Relaxed structures: Zr2MoAu

One point defect at a time was put into Zr2MoAu: Mo-on-Zr antisite; Mo vacancy. The perfect cell has 32 atoms. Its lattice was held, and the atoms relaxed.

Zr2MoAu (P4/mmm), relaxed in r2SCAN+SOC:
{"group": "P4/mmm", "cell": {"a": 3.417, "c": 6.554}, "sites": [["Au", "1d", 0.5, 0.5, 0.5], ["Mo", "1c", 0.5, 0.5, 0], ["Zr", "2g", 0, 0, 0.2365]]}

A neutral Mo-on-Zr antisite in Zr2MoAu (P4/mmm), 32-atom cell, relaxed in r2SCAN:
{"group": "I4mm", "cell": {"a": 9.658, "c": 13.166}, "sites": [["Au", "8d", 0, 0.2427, 0.2491], ["Au", "8d", 0, 0.2494, 0.7501], ["Mo", "2a", 0, 0, 0.102], ["Mo", "8d", 0, 0.2439, 0.0028], ["Mo", "8d", 0, 0.2511, 0.5005], ["Zr", "2a", 0, 0, 0.3797], ["Zr", "2a", 0, 0, 0.6176], ["Zr", "2a", 0, 0, 0.8828], ["Zr", "4b", 0, 0.5, 0.1192], ["Zr", "4b", 0, 0.5, 0.382], ["Zr", "8c", 0.2485, 0.2485, 0.1191], ["Zr", "8c", 0.2499, 0.2499, 0.8823]]}

A neutral Mo-on-Zr antisite in Zr2MoAu (P4/mmm), 32-atom cell, relaxed in PBEsol:
{"group": "I4mm", "cell": {"a": 9.568, "c": 13.022}, "sites": [["Au", "8d", 0, 0.2416, 0.2487], ["Au", "8d", 0, 0.249, 0.7502], ["Mo", "2a", 0, 0, 0.1033], ["Mo", "8d", 0, 0.2445, 0.0026], ["Mo", "8d", 0, 0.2509, 0.5006], ["Zr", "2a", 0, 0, 0.3804], ["Zr", "2a", 0, 0, 0.6181], ["Zr", "2a", 0, 0, 0.8826], ["Zr", "4b", 0, 0.5, 0.1194], ["Zr", "4b", 0, 0.5, 0.3815], ["Zr", "8c", 0.2486, 0.2486, 0.1192], ["Zr", "8c", 0.25, 0.25, 0.882]]}

A neutral Mo-on-Zr antisite in Zr2MoAu (P4/mmm), 32-atom cell, relaxed in r2SCAN+SOC:
{"group": "I4mm", "cell": {"a": 9.665, "c": 13.107}, "sites": [["Au", "8d", 0, 0.2424, 0.2491], ["Au", "8d", 0, 0.2494, 0.7502], ["Mo", "2a", 0, 0, 0.1024], ["Mo", "8d", 0, 0.2439, 0.0028], ["Mo", "8d", 0, 0.2511, 0.5005], ["Zr", "2a", 0, 0, 0.379], ["Zr", "2a", 0, 0, 0.6181], ["Zr", "2a", 0, 0, 0.8823], ["Zr", "4b", 0, 0.5, 0.1198], ["Zr", "4b", 0, 0.5, 0.3815], ["Zr", "8c", 0.2485, 0.2485, 0.1196], ["Zr", "8c", 0.2499, 0.2499, 0.8817]]}

A neutral Mo vacancy in Zr2MoAu (P4/mmm), 32-atom cell, relaxed in r2SCAN:
{"group": "I4/mmm", "cell": {"a": 9.658, "c": 13.166}, "sites": [["Au", "4d", 0, 0.5, 0.25], ["Au", "4e", 0, 0, 0.2507], ["Au", "8f", 0.25, 0.25, 0.25], ["Mo", "2b", 0, 0, 0.5], ["Mo", "4c", 0, 0.5, 0], ["Mo", "8h", 0.25, 0.25, 0.5], ["Zr", "16n", 0, 0.2474, 0.1156], ["Zr", "16n", 0, 0.2511, 0.3814]]}

A neutral Mo vacancy in Zr2MoAu (P4/mmm), 32-atom cell, relaxed in PBEsol:
{"group": "I4/mmm", "cell": {"a": 9.568, "c": 13.022}, "sites": [["Au", "4d", 0, 0.5, 0.25], ["Au", "4e", 0, 0, 0.2512], ["Au", "8f", 0.25, 0.25, 0.25], ["Mo", "2b", 0, 0, 0.5], ["Mo", "4c", 0, 0.5, 0], ["Mo", "8h", 0.2496, 0.2496, 0.5], ["Zr", "16n", 0, 0.247, 0.1158], ["Zr", "16n", 0, 0.2512, 0.3812]]}

A neutral Mo vacancy in Zr2MoAu (P4/mmm), 32-atom cell, relaxed in r2SCAN+SOC:
{"group": "I4/mmm", "cell": {"a": 9.665, "c": 13.107}, "sites": [["Au", "4d", 0, 0.5, 0.25], ["Au", "4e", 0, 0, 0.251], ["Au", "8f", 0.25, 0.25, 0.25], ["Mo", "2b", 0, 0, 0.5], ["Mo", "4c", 0, 0.5, 0], ["Mo", "8h", 0.25, 0.25, 0], ["Zr", "16n", 0, 0.2473, 0.1162], ["Zr", "16n", 0, 0.2511, 0.3808]]}
